Relaxed structures: InGaSe2

In a sheet of InGaSe2, every Se atom was replaced by S or Te. Each began in the structure of InGaSe2, and the atoms and the in-plane lattice relaxed within its symmetry.

A sheet of InGaS2, held on the lattice of InGaSe2, relaxed in PBEsol (GPAW):
4
Lattice="3.8618 0 0 -1.9309 3.3444 0 0 0 18.1132" pbc="T T F"
S 1.931 1.115 6.668
Ga 0 0 7.64
In 0 0 10.253
S 1.931 1.115 11.423
